Relaxed structures: Hf2SnS6

One point defect at a time was put into a sheet of Hf2SnS6: S vacancy (next to 3 Hf); Sn-on-S antisite (next to 2 Hf and 1 Sn). The perfect cell has 27 atoms. Its lattice was held, and the atoms relaxed.

A sheet of Hf2SnS6, relaxed in r2SCAN (VASP):
27
Lattice="2.0476 -10.7329 0 8.3443 7.1536 0 0 0 16.0823" pbc="T T F"
S 3.816 -8.542 6.527
S 3.133 -4.964 6.527
S 2.451 -1.386 6.527
S 6.642 -6.149 6.644
S 9.316 -3.785 6.634
S 5.959 -2.571 6.644
S 8.633 -0.207 6.634
S 5.277 1.007 6.644
S 7.951 3.371 6.634
Hf 4.521 -6.553 7.914
Hf 3.838 -2.976 7.914
Hf 3.156 0.602 7.914
Sn 1.706 -8.944 8.041
Sn 1.024 -5.366 8.041
Sn 0.341 -1.789 8.041
Hf 7.236 -4.181 8.169
Hf 6.554 -0.604 8.169
Hf 5.871 2.974 8.169
S 2.441 -6.95 9.448
S 5.115 -4.586 9.438
S 1.758 -3.372 9.448
S 4.433 -1.008 9.438
S 1.076 0.205 9.448
S 3.75 2.569 9.438
S 7.941 -2.193 9.555
S 7.258 1.385 9.555
S 6.576 4.962 9.555

A sheet of Hf2SnS6, relaxed in PBEsol (VASP):
27
Lattice="2.0262 -10.6208 0 8.2582 7.0791 0 0 0 16.0823" pbc="T T F"
S 3.776 -8.452 6.479
S 3.101 -4.912 6.479
S 2.426 -1.372 6.479
S 9.189 -3.751 6.642
S 8.513 -0.21 6.642
S 7.838 3.33 6.642
S 6.615 -6.076 6.653
S 5.94 -2.536 6.653
S 5.264 1.004 6.653
Hf 4.484 -6.483 7.86
Hf 3.809 -2.943 7.86
Hf 3.133 0.598 7.86
Sn 1.688 -8.851 8.041
Sn 1.013 -5.31 8.041
Sn 0.338 -1.77 8.041
Hf 7.151 -4.139 8.223
Hf 6.476 -0.599 8.223
Hf 5.8 2.941 8.223
S 2.446 -6.872 9.44
S 5.02 -4.546 9.43
S 1.771 -3.331 9.44
S 4.344 -1.006 9.43
S 1.096 0.209 9.44
S 3.669 2.535 9.43
S 7.859 -2.17 9.603
S 7.183 1.37 9.603
S 6.508 4.911 9.603

A neutral S vacancy (next to 3 Hf) in a sheet of Hf2SnS6, 27-atom cell, relaxed in r2SCAN (VASP):
26
Lattice="2.0476 -10.7329 0 8.3443 7.1536 0 0 0 16.0823" pbc="T T F"
S 3.206 -4.95 6.546
S 8.487 -0.222 6.549
S 7.809 3.331 6.549
S 3.945 -8.583 6.598
S 6.621 -6.231 6.587
S 9.247 -3.798 6.586
S 5.91 -2.501 6.587
S 2.556 -1.3 6.598
Sn 1.716 -8.918 7.933
Sn 1.035 -5.364 7.929
Sn 0.36 -1.809 7.933
Hf 4.526 -6.544 8.017
Hf 7.156 -4.197 7.962
Hf 3.846 -2.983 8.017
Hf 6.728 -0.804 8.259
Hf 2.864 0.546 8.267
Hf 5.96 3.224 8.259
S 2.46 -6.948 9.412
S 1.777 -3.367 9.412
S 4.536 -0.924 9.422
S 7.172 1.368 9.388
S 3.877 2.528 9.422
S 5.173 -4.575 9.486
S 7.957 -2.319 9.563
S 0.996 0.19 9.627
S 6.544 5.085 9.563

A neutral Sn-on-S antisite (next to 2 Hf and 1 Sn) in a sheet of Hf2SnS6, 27-atom cell, relaxed in r2SCAN (VASP):
27
Lattice="2.0476 -10.7329 0 8.3443 7.1536 0 0 0 16.0823" pbc="T T F"
Sn 2.932 2.413 5.7
S 9.209 -4 6.462
S 5.832 -2.595 6.536
S 8.454 -0.046 6.462
S 6.39 -6.299 6.68
S 3.189 -5.09 6.684
S 2.456 -1.249 6.684
S 4.987 1.054 6.68
S 7.838 3.349 6.668
Sn 1.798 -8.926 7.734
Hf 7.255 -4.146 7.969
Hf 3.779 -2.987 7.96
Hf 6.584 -0.629 7.969
Sn 9.305 1.774 8.064
Sn 8.622 5.354 8.064
Hf 5.853 2.971 8.236
Hf 4.471 -6.425 8.443
Hf 3.156 0.464 8.443
S 8.024 -2.177 9.273
S 1.739 -3.376 9.464
S 7.163 1.303 9.519
S 6.457 5.003 9.519
S 2.352 -6.934 9.551
S 5.22 -4.433 9.559
S 4.587 -1.112 9.559
S 0.999 0.158 9.551
S 3.76 2.571 9.675

A neutral Sn-on-S antisite (next to 2 Hf and 1 Sn) in a sheet of Hf2SnS6, 27-atom cell, relaxed in PBEsol (VASP):
27
Lattice="2.0262 -10.6208 0 8.2582 7.0791 0 0 0 16.0823" pbc="T T F"
Sn 2.813 2.371 5.771
S 9.121 -3.944 6.449
S 8.379 -0.055 6.449
S 5.78 -2.567 6.5
S 7.742 3.311 6.647
S 6.312 -6.237 6.668
S 3.179 -5.058 6.679
S 2.444 -1.207 6.679
S 4.923 1.042 6.668
Sn 1.793 -8.831 7.748
Hf 3.757 -2.952 7.932
Hf 7.171 -4.108 7.956
Hf 6.505 -0.621 7.956
Sn 9.209 1.758 8.06
Sn 8.534 5.296 8.06
Hf 5.784 2.938 8.227
Hf 4.439 -6.349 8.463
Hf 3.14 0.456 8.463
S 7.937 -2.155 9.272
S 1.745 -3.336 9.463
S 7.079 1.28 9.519
S 6.378 4.956 9.519
S 2.328 -6.879 9.561
S 5.176 -4.357 9.569
S 4.559 -1.124 9.569
S 0.983 0.172 9.561
S 3.732 2.547 9.701
